Relaxed structures: PdNiGeSi

Films of PdNiGeSi with (010) faces were cut to different thicknesses. Each has the bulk's composition, and bare surfaces. Indices refer to the conventional cell of the ordered crystal (P21/m). The in-plane lattice was held at the bulk's, and all atoms relaxed.

The (010) surface of PdNiGeSi (P21/m), 3.4 Å film, relaxed in PBE:
8
Lattice="6.1137 0.0005 0 -0.03 5.4878 0 0 0 14.7245" pbc="T T F"
Ge 3.023 4.017 5.81
Si -0.004 1.634 6.843
Ni 4.263 2.736 7.341
Pd 1.639 0.006 7.361
Ni 1.821 2.752 7.383
Pd 4.445 5.482 7.363
Si 6.088 3.854 7.881
Ge 3.061 1.472 8.914

The (010) surface of PdNiGeSi (P21/m), 5.2 Å film, relaxed in PBE:
12
Lattice="6.1137 0.0005 0 -0.03 5.4878 0 0 0 16.4489" pbc="T T F"
Ge 2.648 4.334 6.522
Pd 4.963 5.412 6.522
Si 0.28 1.879 6.726
Ni 4.286 2.714 6.89
Pd 1.178 0.06 8.224
Ge 3.508 0.99 8.224
Ni 1.867 2.763 8.224
Si 5.704 3.804 8.224
Ni 4.286 2.714 9.559
Si 0.28 1.879 9.723
Ge 2.648 4.334 9.927
Pd 4.963 5.412 9.926

The (010) surface of PdNiGeSi (P21/m), 6.9 Å film, relaxed in PBE:
16
Lattice="6.1137 0.0005 0 -0.03 5.4878 0 0 0 18.1734" pbc="T T F"
Ge 2.559 4.37 6.43
Pd 4.853 5.408 6.605
Si 0.196 1.856 6.699
Ni 4.214 2.74 6.848
Ni 1.75 2.781 8.135
Pd 1.124 0.046 8.157
Ge 3.468 1.111 8.282
Si 5.613 3.728 8.275
Si 0.471 1.761 9.898
Ge 2.616 4.377 9.892
Ni 4.334 2.707 10.039
Pd 4.96 5.442 10.016
Ni 1.87 2.748 11.326
Si 5.887 3.633 11.474
Pd 1.231 0.081 11.568
Ge 3.524 1.118 11.744
